Relaxed structures from a DFT study of Sb on Se's site in CdSe (P63mc)

They can include metastable forms and reference structures, such as a clean host or a free molecule. Learned potentials proposed many of the starting structures, and made any amorphous part.

A periodic cell (Cd24SbSe23, charge -1), relaxed in r2SCAN+rVV10:
48
Lattice="8.6326 0 -7.0431 -4.3163 7.476 -7.0431 4.3163 7.476 7.0431" pbc="T T T"
Cd 4.33 5.015 -10.557
Cd 2.133 8.713 -10.547
Se 4.327 4.983 -7.909
Se 2.11 8.701 -7.878
Se 6.497 8.692 -7.858
Cd 4.298 9.954 -7.094
Cd -2.168 6.243 -7.049
Cd 2.156 6.216 -7.036
Cd 6.494 6.206 -6.995
Cd -0.036 9.948 -7
Cd 8.634 9.973 -7.033
Cd 6.475 13.72 -6.997
Se 4.276 2.484 -4.413
Sb 8.641 2.494 -4.4
Se -2.132 6.209 -4.412
Se 2.196 6.224 -4.396
Se 6.478 6.258 -4.357
Se 0.048 9.953 -4.363
Se 4.321 9.958 -4.429
Se 8.63 9.998 -4.392
Se 6.444 13.667 -4.359
Cd 0.024 4.993 -3.565
Cd 4.343 4.961 -3.514
Cd 8.663 5.016 -3.478
Cd -2.126 8.703 -3.476
Cd 2.196 8.715 -3.519
Cd 6.471 8.746 -3.528
Cd 4.294 12.427 -3.524
Se 2.161 1.233 -0.931
Se -0.005 5.006 -0.942
Se 4.307 4.964 -0.864
Se 2.155 8.714 -0.873
Se 6.468 8.717 -0.879
Se 10.772 8.7 -0.929
Se -0.012 12.465 -0.872
Se 4.308 12.451 -0.876
Se 8.633 5.009 -0.821
Cd -0.009 2.5 -0.045
Cd 2.139 6.211 0.001
Cd 6.459 6.225 0.012
Cd 4.311 9.961 -0.005
Cd 8.645 9.955 -0.007
Se 2.178 6.277 2.634
Se 4.319 9.974 2.628
Se 6.458 6.21 2.652
Cd 4.291 4.974 3.52
Cd 2.155 8.748 3.493
Cd 6.465 8.707 3.489

A periodic cell (Cd24SbSe23, charge +1, atomic moments summing to 1.1 μB), relaxed in r2SCAN+rVV10:
48
Lattice="8.6326 0 -7.0431 -4.3163 7.476 -7.0431 4.3163 7.476 7.0431" pbc="T T T"
Cd 4.326 4.977 -10.551
Cd 1.961 8.652 -10.443
Se 4.321 4.985 -7.916
Se 6.466 8.724 -7.944
Se 2.173 8.711 -7.848
Cd 2.165 6.193 -7.016
Cd 6.464 6.232 -7.034
Cd 4.335 10 -7.032
Cd 6.489 13.722 -7.029
Se 4.304 2.534 -4.422
Sb 8.638 2.505 -4.393
Se -2.116 6.128 -4.415
Se 2.152 6.231 -4.378
Se 6.431 6.316 -4.402
Se 0.028 9.991 -4.388
Se 4.303 9.995 -4.399
Se 8.622 9.976 -4.406
Se 6.489 13.715 -4.387
Cd 0.043 4.924 -3.503
Cd 4.324 5.02 -3.506
Cd -2.003 8.571 -3.533
Cd 2.178 8.716 -3.507
Cd 6.458 8.783 -3.495
Cd 4.31 12.469 -3.52
Cd 8.548 5.105 -3.433
Se 2.246 1.198 -0.938
Se 4.303 4.986 -0.87
Se 2.145 8.717 -0.869
Se 6.472 8.719 -0.863
Se 10.777 8.716 -0.909
Se -0.006 12.464 -0.86
Se 4.333 12.452 -0.885
Se -0.006 4.961 -0.846
Se 8.626 5.027 -0.809
Cd 0.06 2.403 -0.199
Cd 4.322 2.512 0.018
Cd 2.151 6.231 0.005
Cd 6.44 6.237 0.02
Cd -0.005 9.974 -0.006
Cd 4.311 9.966 -0.024
Cd 8.629 9.969 -0.028
Cd 2.174 13.676 -0.018
Se 4.319 9.936 2.627
Se 2.132 6.214 2.652
Se 6.464 6.213 2.654
Cd 4.296 5.005 3.547
Cd 2.143 8.716 3.476
Cd 6.479 8.705 3.462

A periodic cell (Cd24SbSe23, charge +3), relaxed in r2SCAN+rVV10:
48
Lattice="8.6326 0 -7.0431 -4.3163 7.476 -7.0431 4.3163 7.476 7.0431" pbc="T T T"
Cd 1.701 8.399 -10.497
Cd 6.104 8.538 -10.484
Se 2.329 8.584 -8.006
Se 6.472 8.691 -7.938
Se 4.252 4.979 -7.848
Cd 6.404 6.213 -7.065
Cd 2.068 6.149 -6.985
Cd 4.383 9.907 -6.979
Cd 8.579 9.98 -7.032
Cd 6.437 13.601 -7.029
Se 0.077 10.104 -4.553
Se 4.339 2.616 -4.379
Se 2.133 6.216 -4.364
Se 6.434 6.306 -4.427
Se 8.443 9.922 -4.406
Se 4.127 9.979 -4.371
Se 6.489 13.567 -4.404
Se -2.242 6.114 -4.326
Cd 10.546 8.653 -3.574
Cd 4.335 5.103 -3.459
Cd -0.02 5.099 -3.442
Cd 2.119 8.616 -3.374
Cd 6.272 8.767 -3.444
Cd 8.607 12.329 -3.408
Cd 4.326 12.411 -3.414
Cd 8.568 5.534 -3.247
Cd -0.105 2.349 -1.21
Se 4.349 5.115 -0.851
Se 10.619 8.586 -0.902
Se -0.024 12.452 -0.855
Se -0.072 4.928 -0.799
Se 8.538 4.929 -0.764
Se 2.098 8.702 -0.77
Se 6.398 8.76 -0.8
Se 4.232 12.424 -0.787
Se 2.266 1.297 -0.578
Cd 4.759 2.656 -0.192
Cd 2.098 6.184 -0.02
Cd 8.579 9.985 -0.003
Cd 6.476 6.32 0.15
Cd 4.244 9.951 0.11
Cd 2.093 13.646 0.111
Sb 1.903 2.93 1.581
Se 2.168 6.165 2.642
Se 6.546 6.321 2.788
Se 4.179 9.984 2.849
Cd 6.475 8.848 3.331
Cd 4.393 5.079 3.592

A periodic cell (Cd24SbSe23, atomic moments summing to 0.6 μB), relaxed in r2SCAN+rVV10:
48
Lattice="8.6326 0 -7.0431 -4.3163 7.476 -7.0431 4.3163 7.476 7.0431" pbc="T T T"
Cd 4.357 4.999 -10.547
Cd 6.503 8.619 -10.483
Cd 2.049 8.669 -10.441
Se 4.331 4.981 -7.908
Se 2.143 8.723 -7.834
Se 6.506 8.691 -7.847
Cd 4.343 9.979 -7.066
Cd 2.166 6.203 -7.034
Cd 6.495 6.198 -6.997
Cd -0.045 9.963 -7.007
Se 4.335 2.505 -4.427
Sb 8.659 2.493 -4.414
Se -2.117 6.177 -4.432
Se 2.185 6.231 -4.398
Se 6.447 6.291 -4.363
Se -0.012 9.953 -4.37
Se 4.298 9.992 -4.413
Se 8.632 9.992 -4.393
Se 6.494 13.707 -4.378
Cd 0.033 4.963 -3.565
Cd 4.331 4.987 -3.502
Cd 8.58 5.048 -3.453
Cd 2.164 8.722 -3.518
Cd 6.459 8.778 -3.519
Cd 4.311 12.46 -3.521
Se 10.776 8.701 -0.951
Se 2.171 1.238 -0.938
Se -0.008 4.995 -0.941
Se 4.304 4.971 -0.862
Se 2.159 8.714 -0.876
Se 6.471 8.719 -0.875
Se -0.005 12.462 -0.877
Se 4.319 12.462 -0.883
Se 8.634 5.019 -0.814
Cd -0.018 2.486 -0.079
Cd 2.13 6.213 -0.013
Cd 6.449 6.228 0.01
Cd 10.805 6.251 0.019
Cd 0.016 9.977 0.014
Cd 4.314 9.967 -0.016
Cd 8.646 9.952 -0.038
Cd 2.154 13.719 -0.026
Se 2.144 6.213 2.631
Se 6.467 6.216 2.649
Se 4.334 9.941 2.62
Cd 4.3 4.979 3.523
Cd 2.152 8.713 3.465
Cd 6.491 8.71 3.482

A periodic cell (Cd24SbSe23, charge +2, atomic moments summing to 0.5 μB), relaxed in r2SCAN+rVV10:
48
Lattice="8.6326 0 -7.0431 -4.3163 7.476 -7.0431 4.3163 7.476 7.0431" pbc="T T T"
Cd 4.301 4.993 -10.503
Cd 1.729 8.526 -10.285
Se 4.307 5.017 -7.89
Se 6.468 8.636 -7.721
Se 2.088 8.772 -7.749
Cd 2.132 6.208 -7.051
Cd 4.313 10.02 -7.11
Cd 8.595 10.039 -7.028
Cd 6.479 6.101 -6.897
Sb 9.377 2.748 -4.571
Se 4.355 2.534 -4.476
Se -2.128 6.029 -4.494
Se 4.385 10.017 -4.463
Se -0.921 10.251 -4.53
Se 2.131 6.22 -4.413
Se 8.605 10.034 -4.407
Se 6.518 13.759 -4.392
Se 6.478 6.189 -4.289
Cd 0.05 4.913 -3.471
Cd 4.285 4.976 -3.485
Cd 6.515 8.716 -3.537
Cd 4.343 12.484 -3.547
Cd 2.592 8.534 -3.403
Cd 8.717 5.186 -3.343
Cd -1.894 8.157 -3.151
Se 2.204 1.12 -1.138
Se 4.242 5.008 -0.864
Se 6.449 8.716 -0.899
Se 2.091 8.777 -0.897
Se 10.773 8.758 -0.902
Se -0.043 12.483 -0.892
Se 4.33 12.455 -0.924
Se -0.009 4.947 -0.848
Se 8.63 5.054 -0.753
Cd 0.089 2.351 -0.231
Cd 4.136 2.508 -0.082
Cd 4.301 9.978 -0.055
Cd 8.603 9.977 -0.085
Cd 2.163 13.674 -0.101
Cd 6.402 6.24 -0.027
Cd 2.102 6.281 -0.01
Cd 10.806 6.303 0.007
Se 6.443 6.105 2.599
Se 2.104 6.486 2.611
Se 4.373 9.98 2.572
Cd 6.506 8.644 3.271
Cd 4.172 5.203 3.547
Cd 2.174 8.929 3.518

A periodic cell (Cd24SbSe23, charge +2, atomic moments summing to 1.7 μB), relaxed in r2SCAN+rVV10:
48
Lattice="8.6326 0 -7.0431 -4.3163 7.476 -7.0431 4.3163 7.476 7.0431" pbc="T T T"
Cd 1.937 8.59 -10.464
Se 4.309 4.974 -7.911
Se 2.161 8.7 -7.875
Se 6.475 8.73 -7.874
Cd 6.449 6.215 -7.054
Cd 2.159 6.189 -7.02
Cd 4.31 9.963 -7.007
Cd 6.481 13.697 -7.048
Se 4.297 2.513 -4.409
Sb 8.63 2.471 -4.406
Se -2.167 6.206 -4.408
Se 2.154 6.237 -4.387
Se 6.449 6.243 -4.414
Se 0.034 10.004 -4.41
Se 4.31 9.977 -4.388
Se 8.618 9.96 -4.384
Se 6.479 13.674 -4.409
Cd 0.017 4.957 -3.554
Cd 4.3 4.999 -3.502
Cd 2.174 8.715 -3.503
Cd 6.458 8.745 -3.498
Cd 8.633 12.439 -3.496
Cd 0.031 12.471 -3.473
Cd 4.302 12.453 -3.499
Cd 8.648 5.27 -3.427
Cd -1.916 8.598 -3.417
Se 2.191 1.223 -0.885
Se -0.005 5.019 -0.894
Se 4.314 4.98 -0.877
Se 2.145 8.73 -0.874
Se 6.469 8.707 -0.871
Se 10.754 8.704 -0.895
Se 4.326 12.448 -0.871
Se -0.001 12.459 -0.851
Se 8.622 4.976 -0.846
Cd -0.003 2.491 -0.277
Cd 4.319 2.51 -0.007
Cd 2.171 6.244 -0.037
Cd 6.445 6.232 0.01
Cd 0.019 9.982 0.025
Cd 4.314 9.955 -0.018
Cd 8.607 9.964 -0.013
Cd 2.172 13.679 -0.017
Se 2.214 6.223 2.614
Se 6.484 6.223 2.645
Se 4.316 9.952 2.632
Cd 2.15 8.724 3.483
Cd 6.462 8.705 3.498

A periodic cell (Cd24SbSe23, charge +3), relaxed in r2SCAN+rVV10:
48
Lattice="8.6326 0 -7.0431 -4.3163 7.476 -7.0431 4.3163 7.476 7.0431" pbc="T T T"
Sb 4.336 8.356 -11.476
Cd 4.353 4.909 -10.468
Cd 1.385 8.525 -10.144
Se 4.312 4.982 -7.892
Se 6.593 8.629 -7.731
Se 2.095 8.653 -7.722
Cd 4.352 9.89 -7.264
Cd 2.159 6.127 -6.957
Cd 6.518 6.084 -7.028
Se -2.36 6.522 -4.568
Se 4.411 10.076 -4.593
Se 6.719 13.975 -4.55
Se 4.308 2.608 -4.546
Se 6.396 6.278 -4.415
Se 8.644 10.01 -4.423
Se 0.123 10.11 -4.43
Se 2.088 6.296 -4.341
Cd 2.315 8.836 -3.606
Cd 6.465 8.793 -3.582
Cd 4.269 5.035 -3.488
Cd 4.131 12.407 -3.521
Cd 8.643 5.575 -3.412
Cd 0.3 4.777 -3.242
Cd -1.357 8.533 -3.116
Se 2.249 1.262 -1.115
Se 2.122 8.684 -0.979
Se 6.448 8.694 -0.958
Se 10.734 8.695 -1.046
Se 8.608 4.931 -0.918
Se 4.288 4.983 -0.885
Se 4.369 12.434 -0.946
Se 0.026 12.492 -0.881
Se 0 4.71 -0.678
Cd 10.756 6.234 -0.198
Cd 8.613 9.913 -0.157
Cd 2.232 13.761 -0.233
Cd 2.102 6.206 -0.096
Cd 6.447 6.216 -0.087
Cd 4.282 9.915 -0.149
Cd 0.022 2.083 0.023
Cd 4.235 2.532 0.001
Cd 0.104 10.035 0.012
Se 2.233 6.23 2.544
Se 6.512 6.331 2.547
Se 4.233 10.068 2.487
Cd 6.409 8.855 3.289
Cd 2.173 8.729 3.389
Cd 4.388 5.102 3.55

A periodic cell (Cd24SbSe23, charge +2, atomic moments summing to 0.5 μB), relaxed in r2SCAN+rVV10:
48
Lattice="8.6326 0 -7.0431 -4.3163 7.476 -7.0431 4.3163 7.476 7.0431" pbc="T T T"
Cd 2.099 8.631 -10.373
Sb 4.887 9.667 -10.364
Se 6.149 8.909 -8.157
Se 4.252 4.986 -7.946
Se 2.137 8.755 -7.772
Cd 6.347 6.312 -7.175
Cd 8.47 10.027 -7.154
Cd 4.272 2.543 -6.96
Cd 2.141 6.233 -6.987
Cd 4.185 10.133 -6.779
Cd -1.81 8.362 -4.736
Se -2.078 5.819 -4.579
Se 6.606 6.201 -4.514
Se 8.552 9.926 -4.51
Se 0.186 10.007 -4.47
Se 2.253 6.239 -4.372
Se 6.542 13.743 -4.385
Se 4.418 2.514 -4.314
Se 4.384 9.924 -4.22
Cd 0.161 4.914 -3.568
Cd 10.71 8.701 -3.636
Cd 4.451 5.052 -3.547
Cd 4.411 12.441 -3.506
Cd 8.625 12.381 -3.535
Cd 2.288 1.204 -3.44
Cd 6.54 8.614 -3.434
Cd 2.213 8.685 -3.407
Cd 8.643 5.015 -3.295
Se -0.164 12.491 -0.955
Se -0.063 5.105 -0.92
Se 4.303 5.149 -0.91
Se 10.668 8.754 -0.948
Se 4.371 12.43 -0.877
Se 2.053 8.784 -0.794
Se 6.445 8.786 -0.81
Se 2.187 1.224 -0.69
Cd -0.057 2.533 -0.738
Se 8.523 5.117 -0.669
Cd 2.104 13.482 -0.193
Cd 4.36 2.706 -0.078
Cd 2.109 6.273 -0.005
Cd 10.74 6.32 0.039
Cd 4.265 9.971 0.078
Cd 6.381 6.369 0.175
Se 2.093 6.18 2.625
Se 6.517 6.199 2.791
Se 4.389 9.847 2.754
Cd 4.266 5.008 3.468

A periodic cell (Cd48SbSe47, charge -1), relaxed in r2SCAN+rVV10:
96
Lattice="0 0 14.0861 12.9489 7.476 0 0 14.9521 0" pbc="T T T"
Cd 2.129 6.222 0.015
Cd 6.465 6.227 0.017
Cd 10.784 6.265 0.029
Cd -0.001 9.981 0.018
Cd 4.316 9.972 0.003
Cd 8.656 9.951 0.012
Cd 2.162 13.741 0.013
Cd 6.485 13.704 0.018
Cd 10.824 13.697 0.03
Cd 4.286 17.423 0.028
Cd 8.631 17.446 0.009
Sb 0.004 2.493 2.641
Se 4.321 9.972 2.644
Se 6.455 6.222 2.661
Se 2.173 6.299 2.655
Se 0.002 10 2.662
Se 8.578 9.952 2.652
Se 2.209 13.672 2.653
Se 6.501 13.697 2.662
Se 10.789 13.77 2.667
Se 4.381 17.425 2.665
Se 8.636 17.449 2.65
Se 10.744 21.149 2.666
Cd 4.282 4.97 3.505
Cd 8.601 4.969 3.542
Cd 6.448 8.709 3.534
Cd 10.762 8.715 3.547
Cd 2.161 8.766 3.534
Cd 4.35 12.447 3.533
Cd 8.673 12.442 3.504
Cd 0.005 12.509 3.505
Cd 6.513 16.181 3.542
Cd 10.795 16.241 3.541
Cd 0.012 5.022 3.552
Cd 2.194 16.181 3.553
Se 0.001 5.031 6.223
Se 4.314 4.985 6.161
Se 8.619 4.978 6.189
Se 2.156 8.738 6.184
Se 6.462 8.716 6.183
Se 10.748 8.704 6.22
Se -0.001 12.465 6.161
Se 4.328 12.457 6.182
Se 8.633 12.462 6.16
Se 2.194 16.176 6.225
Se 6.486 16.194 6.19
Se 10.789 16.216 6.189
Cd 12.944 9.968 6.967
Cd 4.33 2.501 7.057
Cd 2.174 6.244 7.06
Cd 6.463 6.227 7.058
Cd 0 9.982 7.058
Cd 4.315 9.971 7.059
Cd 8.613 9.979 7.059
Cd 2.16 13.688 7.061
Cd 6.484 13.703 7.058
Cd 10.776 13.719 7.054
Cd 8.632 17.446 7.074
Cd 10.787 21.169 7.053
Se 12.946 9.97 9.636
Se 4.336 2.508 9.697
Se 2.183 6.244 9.7
Se 6.474 6.231 9.705
Se 4.315 9.971 9.704
Se 8.609 9.986 9.699
Se 2.154 13.681 9.7
Se 6.474 13.709 9.704
Se 10.766 13.721 9.695
Se 8.631 17.446 9.717
Se 12.946 17.446 9.705
Se 10.791 21.159 9.694
Cd 2.16 1.246 10.505
Cd 10.784 8.721 10.507
Cd 12.947 12.468 10.502
Cd 4.32 4.986 10.601
Cd 8.63 4.988 10.59
Cd 2.156 8.729 10.585
Cd 6.47 8.721 10.584
Cd 4.319 12.462 10.586
Cd 8.63 12.467 10.601
Cd 6.472 16.197 10.591
Cd 10.791 16.202 10.592
Cd 12.944 19.934 10.6
Se -0.001 5.013 13.131
Se 10.772 8.712 13.134
Se 2.174 16.191 13.133
Se 4.305 4.976 13.241
Se 8.631 4.989 13.229
Se 2.153 8.728 13.225
Se 6.473 8.72 13.223
Se 4.321 12.467 13.225
Se 8.648 12.458 13.241
Se 6.471 16.198 13.23
Se 10.793 16.201 13.23
Se 12.945 19.954 13.24
Cd 12.946 9.976 14.036

A periodic cell (Cd48SbSe47, charge +1, atomic moments summing to 1.1 μB), relaxed in r2SCAN+rVV10:
96
Lattice="0 0 14.0861 12.9489 7.476 0 0 14.9521 0" pbc="T T T"
Cd 2.146 6.216 -0.001
Cd 6.484 6.221 0.007
Cd 0.016 9.97 0.006
Se 4.369 2.528 2.609
Se 10.808 6.29 2.637
Se 4.301 9.945 2.631
Se 8.6 9.989 2.63
Sb 12.942 9.965 2.621
Se 2.16 13.655 2.604
Se 6.457 13.722 2.634
Se 10.757 13.724 2.634
Se 8.658 17.473 2.632
Se 2.115 6.19 2.654
Se 6.475 6.234 2.65
Se 0.001 9.97 2.65
Cd 4.311 5.014 3.536
Cd 8.65 5.01 3.51
Cd 2.147 8.706 3.522
Cd 6.454 8.719 3.53
Cd 4.338 12.426 3.518
Cd 8.603 12.475 3.532
Cd 2.401 16.065 3.55
Cd 6.524 16.207 3.515
Cd 10.793 16.221 3.542
Cd 12.928 19.935 3.527
Cd 10.62 8.709 3.694
Cd 12.873 12.621 3.701
Se 6.485 16.203 6.15
Se 2.155 1.257 6.155
Se 4.328 5.005 6.167
Se 8.634 4.99 6.151
Se 2.161 8.731 6.16
Se 6.472 8.73 6.169
Se 4.327 12.465 6.152
Se 8.635 12.468 6.169
Se 10.793 16.21 6.177
Se 12.945 19.93 6.16
Se -0.001 5.025 6.291
Se 10.753 8.708 6.289
Cd 4.337 2.511 7.011
Cd 4.316 9.976 7.047
Cd 2.158 13.692 7.011
Cd 6.478 13.716 7.043
Cd 8.632 17.46 7.049
Cd 6.492 6.242 7.056
Cd 2.205 6.266 7.085
Cd 0.009 9.966 7.06
Cd 8.587 10.001 7.097
Cd 12.937 9.974 7.053
Cd 10.748 13.742 7.097
Cd 10.79 21.133 7.082
Se 2.167 13.671 9.649
Se 4.355 17.465 9.65
Se 0.025 2.484 9.688
Se 2.179 6.237 9.716
Se 6.487 6.228 9.695
Se 0.015 9.962 9.699
Se 4.324 9.955 9.688
Se 8.628 9.981 9.728
Se 6.482 13.711 9.682
Se 10.785 13.712 9.728
Se 8.647 17.45 9.69
Se 10.798 21.161 9.715
Cd 0.011 4.986 10.539
Cd 10.8 8.716 10.522
Cd 4.332 12.451 10.54
Cd 2.212 16.173 10.452
Cd 4.332 4.985 10.579
Cd 2.169 8.727 10.59
Cd 6.474 8.713 10.577
Cd 0.015 12.45 10.575
Cd 8.625 12.473 10.596
Cd 6.489 16.2 10.552
Cd 10.8 16.212 10.576
Cd 8.632 19.932 10.587
Se 2.275 16.134 13.092
Se 0.016 4.954 13.187
Se 4.32 4.99 13.223
Se 2.169 8.71 13.233
Se 6.504 8.707 13.221
Se 10.828 8.728 13.176
Se 4.346 12.429 13.187
Se 0.004 12.457 13.219
Se 8.643 12.458 13.236
Se 6.513 16.191 13.196
Se 10.821 16.184 13.22
Se 8.645 19.932 13.23
Cd 0.137 2.416 13.93
Cd 2.19 13.676 14.032
Cd 4.356 17.441 14.039
Cd 10.796 6.25 14.062
Cd 4.341 9.947 14.07
Cd 8.67 9.955 14.057
Cd 6.476 13.705 14.073
Cd 10.82 13.687 14.062
Cd 8.665 17.432 14.073

A periodic cell (Cd48SbSe47, charge +3), relaxed in r2SCAN+rVV10:
96
Lattice="0 0 14.0861 12.9489 7.476 0 0 14.9521 0" pbc="T T T"
Cd 2.149 13.639 0.08
Sb 1.95 2.919 1.594
Se 4.459 2.651 2.385
Se 10.774 13.679 2.55
Se 2.226 6.242 2.623
Se 6.584 6.305 2.559
Se 4.329 9.955 2.564
Se 8.679 10.009 2.574
Se 6.461 13.631 2.593
Se 8.523 17.403 2.563
Se 12.917 17.368 2.591
Se 10.874 21.098 2.585
Se 2.166 13.583 2.694
Cd 10.705 16.196 3.416
Cd 8.661 19.883 3.418
Cd 4.477 5.109 3.501
Cd 2.183 8.782 3.484
Cd 6.489 8.782 3.459
Cd 8.638 12.472 3.533
Cd 6.488 16.043 3.544
Cd 0.024 12.319 3.562
Cd 4.348 12.381 3.56
Cd 1.865 15.992 3.632
Cd -0.001 5.544 3.738
Cd 10.352 8.409 3.676
Se 8.644 19.926 6.048
Se 4.348 4.984 6.107
Se 2.166 8.734 6.106
Se 6.486 8.72 6.088
Se 8.655 12.462 6.137
Se 6.468 16.191 6.138
Se 10.815 16.189 6.051
Se 0.011 4.958 6.24
Se 10.816 8.711 6.198
Se 0.017 12.447 6.174
Se 4.317 12.441 6.173
Se 2.157 16.171 6.209
Cd 8.675 17.444 6.922
Cd 4.342 2.518 7.003
Cd 6.521 6.232 6.963
Cd 2.213 6.264 6.973
Cd -0.001 9.945 6.999
Cd 4.335 9.938 7.011
Cd 8.607 9.973 6.996
Cd 6.484 13.682 6.988
Cd 10.771 13.75 7.017
Cd 10.777 21.12 6.992
Cd 0.022 2.457 7.112
Cd 2.171 13.651 7.079
Se 2.201 6.264 9.603
Se 6.541 6.276 9.597
Se 0.018 9.959 9.634
Se 4.308 9.973 9.645
Se 8.617 10.004 9.624
Se 6.478 13.667 9.618
Se 10.756 13.766 9.641
Se 8.661 17.462 9.561
Se 10.803 21.108 9.623
Se 4.386 2.548 9.668
Se 2.166 13.724 9.734
Se 12.887 9.998 9.833
Cd 2.22 1.296 10.3
Cd 4.379 5.084 10.445
Cd 6.558 16.155 10.395
Cd 0.005 5.169 10.463
Cd 10.623 8.596 10.487
Cd 2.164 8.735 10.531
Cd 6.468 8.751 10.503
Cd 0.005 12.422 10.529
Cd 4.343 12.444 10.53
Cd 8.641 12.478 10.525
Cd 10.789 16.256 10.519
Cd 8.626 19.91 10.513
Cd 12.898 9.939 12.845
Se 6.656 16.056 13.042
Se 0.006 5.038 13.13
Se 4.361 5.109 13.09
Se 6.5 8.773 13.142
Se 10.729 8.61 13.155
Se 2.188 8.701 13.17
Se 0.04 12.456 13.17
Se 4.279 12.474 13.17
Se 8.646 12.464 13.162
Se 10.864 16.219 13.157
Se 8.618 19.898 13.155
Se 2.268 1.314 13.506
Cd 4.777 17.612 13.756
Cd 2.176 6.231 14.048
Cd 6.531 6.305 14.012
Cd 0.067 9.973 14.046
Cd 4.329 9.976 14.009
Cd 8.651 9.993 14.01
Cd 6.454 13.62 14.047
Cd 10.773 13.74 13.98
Cd 8.701 17.413 14.014
Cd 10.796 21.062 14.024

A periodic cell (Cd48SbSe47, atomic moments summing to 0.5 μB), relaxed in r2SCAN+rVV10:
96
Lattice="0 0 14.0861 12.9489 7.476 0 0 14.9521 0" pbc="T T T"
Cd 2.139 6.234 0.009
Cd 6.469 6.224 0.016
Cd 0.007 9.969 0.017
Cd 4.334 9.97 -0.001
Cd 8.682 9.951 0.013
Cd 6.482 13.706 0.008
Cd 10.819 13.706 0.002
Cd 4.313 17.432 0.006
Cd 8.648 17.452 -0.001
Se 4.361 9.946 2.643
Sb 12.947 9.976 2.62
Se 2.187 13.575 2.609
Se 10.752 13.787 2.643
Se 8.588 17.445 2.642
Se 10.746 21.131 2.64
Se 4.249 2.469 2.657
Se 6.445 6.214 2.66
Se 2.139 6.276 2.653
Se 8.707 9.937 2.668
Se 6.48 13.697 2.653
Se 12.945 17.428 2.658
Cd 4.262 4.983 3.509
Cd 8.586 4.961 3.542
Cd 6.519 8.709 3.518
Cd 2.183 8.754 3.531
Cd 4.363 12.412 3.545
Cd 8.655 12.45 3.503
Cd 12.895 12.539 3.547
Cd 6.441 16.191 3.515
Cd 10.757 16.252 3.547
Cd 12.92 19.921 3.5
Cd 2.204 15.992 3.577
Cd 10.783 8.596 3.688
Se 12.945 19.94 6.147
Se 4.318 4.999 6.154
Se 8.623 4.99 6.182
Se 2.166 8.749 6.172
Se 6.472 8.726 6.164
Se 4.324 12.469 6.181
Se 8.635 12.47 6.154
Se 12.947 12.53 6.205
Se 2.158 16.192 6.202
Se 6.475 16.201 6.158
Se 10.781 16.228 6.186
Se 10.755 8.702 6.298
Cd 4.329 2.513 7.023
Cd 0.005 9.981 7.05
Cd 12.937 10.017 7
Cd 6.47 6.241 7.059
Cd 2.181 6.261 7.053
Cd 4.325 9.976 7.059
Cd 8.591 10.001 7.077
Cd 2.149 13.686 7.054
Cd 6.487 13.715 7.051
Cd 10.768 13.736 7.061
Cd 8.617 17.455 7.065
Cd 10.795 21.136 7.087
Se 0.011 2.509 9.654
Se 4.343 2.512 9.664
Se 2.186 6.25 9.692
Se 6.472 6.235 9.703
Se 0.008 9.969 9.694
Se 4.33 9.964 9.702
Se 8.623 9.984 9.715
Se 2.158 13.677 9.687
Se 6.485 13.716 9.695
Se 10.77 13.725 9.699
Se 8.628 17.451 9.707
Se 10.795 21.163 9.721
Cd 0.006 5.013 10.509
Cd 10.803 8.729 10.516
Cd 2.178 16.196 10.466
Cd 4.317 4.984 10.594
Cd 8.622 4.987 10.588
Cd 2.165 8.732 10.585
Cd 6.482 8.718 10.597
Cd 0.003 12.449 10.597
Cd 4.333 12.459 10.562
Cd 8.633 12.47 10.605
Cd 6.471 16.201 10.586
Cd 10.794 16.214 10.576
Se 0.009 5.014 13.143
Se 2.225 16.168 13.103
Se 4.308 4.98 13.237
Se 8.636 4.995 13.229
Se 2.169 8.733 13.226
Se 6.503 8.72 13.241
Se 10.828 8.738 13.164
Se 4.336 12.455 13.205
Se 8.646 12.455 13.247
Se 6.485 16.201 13.23
Se 10.801 16.205 13.219
Se 12.944 19.939 13.237
Cd 0.098 2.496 13.978
Cd 2.172 13.713 14.045
Cd 10.791 6.271 14.076
